Computed properties of LaScIn4 (P6/mmm)

This crystal was modelled from LaScZn4 (P6/mmm) by replacing Zn by In.

The DFT code relaxed the cell in r2SCAN, with the DFT code's soft PAW datasets, plane waves to 500 eV, Gaussian smearing of 0.1 eV. A copy was also relaxed with the hybrid HSE06.

Computing times, on virtual CPUs of a shared Intel Xeon server
Method | k-points | One run
r2SCAN | 9×9×5 | 43 s on 1 CPU
r2SCAN+SOC | 9×9×5 | 3.1 min on 1 CPU
HSE06 | 7×7×4 | 86 s on 4 CPUs
HSE12+SOC | 7×7×4 | 4.5 min on 16 CPUs
One run is the wall time to compute the 6-atom cell from scratch, at fixed geometry with those k-points, plus any analysis of its bands, orbitals and charges, which differs between methods.

The plasma energy is the unscreened one, from the bands' slopes on the Fermi surface, which was sampled on a fine grid of its own, and not on the k-mesh. It is not the plasmon's energy, which is shifted by transitions between bands. Among metals that have been measured, Drude fits to optical data mostly come within 10% of such values for simple and noble metals. They are up to about 40% lower for transition metals and their compounds, and lower still for strongly correlated ones. The mean over directions is a root mean square. The resistivity is only the part that phonons cause in a perfect, ordered crystal, by the Boltzmann equation with harmonic phonons and no thermal expansion. In tests, half of 74 compounds measured 1.1 to 2 times r2SCAN's value, or 1.2 to 2.1 times PBEsol's, in part from their defects. A quarter measured more, carbides often several times as much, and a few about a third less than was computed. The mean over directions is the inverse of the mean conductivity, and is near a polycrystal's value. HSE06 tends to make a metal's bands too wide and its moments too large, so a GGA is often nearer to measurement.

The crystal is hexagonal (P6/mmm). Its primitive cell in extended XYZ format, in Å:
6
Lattice="4.9642 0 0 -2.4821 4.2991 0 0 0 7.2039" pbc="T T T"
Sc 0 0 3.602
In 0 2.866 2.006
In 2.482 1.433 5.198
In 2.482 1.433 2.006
In 0 2.866 5.198
La 0 0 0

Property | r2SCAN | HSE06
Formation energy (eV/atom) | −0.531 | −0.514
Volume per atom (Å³) | 25.62 | 25.53
Resistivity from phonons at 300 K (mean over directions), in μΩ cm | 62.9 | n/a
Drude plasma energy (mean over directions), in eV | 2.99 | n/a

It has no band gap in r2SCAN, and the states at the Fermi level are mainly Sc d and In p. It has none in HSE06 or HSE12+SOC either.

At 0 K, r2SCAN finds no imaginary vibration in a supercell of 192 atoms, though the machine-learned potential SevenNet-0 finds a vibration that is very soft or unstable.